Cubic Cr3Ga2C from first principles

The starting structure is that of Ta3Al2C (P4132), with Ta replaced by Cr, and Al replaced by Ga.

VASP relaxed the atoms and the lattice in PBE, with PBE PAW potentials (C, Cr_pv, Ga_d), a 520 eV cutoff, Gaussian smearing of 0.1 eV and 4×4×4 k-points along the computed cell's own vectors. The spins are collinear and spin–orbit coupling is left out, so no moment has an orbital part. An atom's moment is the part within a sphere round it, so the atoms' moments needn't add up to the cell's. In a test, such moments on V to Ni lay typically 0.2 to 0.4 μB from measured ordered moments. In a test, a search of spin orders like the one below ended with antiparallel spins for three in four known antiferromagnets, and with parallel ones for seven in eight ferromagnets.

Computing times, on virtual CPUs of a shared Intel Xeon server
Method | k-points | Work | Runs | Total CPU time
PBE (VASP) | 4×4×4 | 1 cell of 24 atoms, relaxed | 4 | 3 h
A total includes any relaxation, mostly from another method's geometry, and further runs for band edges, spin states, other properties or references, whose cells and meshes can differ.

The PBE formation energy is against the pure elements, each relaxed by the same method, and has no fitted corrections. In a test on known compounds, such values lay typically 0.05 eV per atom from measured enthalpies, and over 0.18 in one case of ten. It doesn't show whether the crystal is stable against other compounds.

The crystal is cubic (P4132). Its 24-atom cell in JSON:
{"lattice_angstrom": [[6.5278, 0.0, 0.0], [0.0, 6.5278, 0.0], [0.0, 0.0, 6.5278]], "species": ["C", "C", "C", "C", "Cr", "Cr", "Cr", "Cr", "Cr", "Cr", "Cr", "Cr", "Cr", "Cr", "Cr", "Cr", "Ga", "Ga", "Ga", "Ga", "Ga", "Ga", "Ga", "Ga"], "fractional": [[0.875, 0.125, 0.625], [0.625, 0.875, 0.125], [0.125, 0.625, 0.875], [0.375, 0.375, 0.375], [0.792, 0.958, 0.375], [0.708, 0.042, 0.875], [0.208, 0.458, 0.125], [0.292, 0.542, 0.625], [0.958, 0.375, 0.792], [0.042, 0.875, 0.708], [0.458, 0.125, 0.208], [0.542, 0.625, 0.292], [0.375, 0.792, 0.958], [0.875, 0.708, 0.042], [0.125, 0.208, 0.458], [0.625, 0.292, 0.542], [0.1838, 0.8162, 0.3162], [0.3162, 0.1838, 0.8162], [0.8162, 0.3162, 0.1838], [0.6838, 0.6838, 0.6838], [0.5662, 0.4338, 0.9338], [0.4338, 0.9338, 0.5662], [0.9338, 0.5662, 0.4338], [0.0662, 0.0662, 0.0662]]}

Spin moments in μB, in the same order of atoms:
PBE: −0.08 −0.08 −0.08 −0.08 1.16 1.16 1.16 1.16 1.16 1.16 1.16 1.16 1.16 1.16 1.16 1.16 −0.05 −0.05 −0.05 −0.05 −0.05 −0.05 −0.05 −0.05

Property | Method and value
Net spin moment of the 24-atom cell | PBE gives 13.54 μB
Formation energy | PBE gives −0.003 eV/atom
Volume | PBE gives 11.59 Å³ per atom

In PBE the state given has parallel spins, and no gap or one of under 0.1 eV. Its spins started with sizes of 3 μB on Cr. The crystal was first relaxed from a start with parallel spins, and two other patterns of signs were then tried at that geometry. The first state is the one given. The nearest other had antiparallel spins that don't cancel, with a net moment of 11.45 μB for this cell, and lay within 1 meV per atom of Cr of it, above or below. So small a difference leaves the true order open. The relaxation kept the symmetry of the atoms and their starting spins. Any distortions of under 0.02 Å were then averaged out.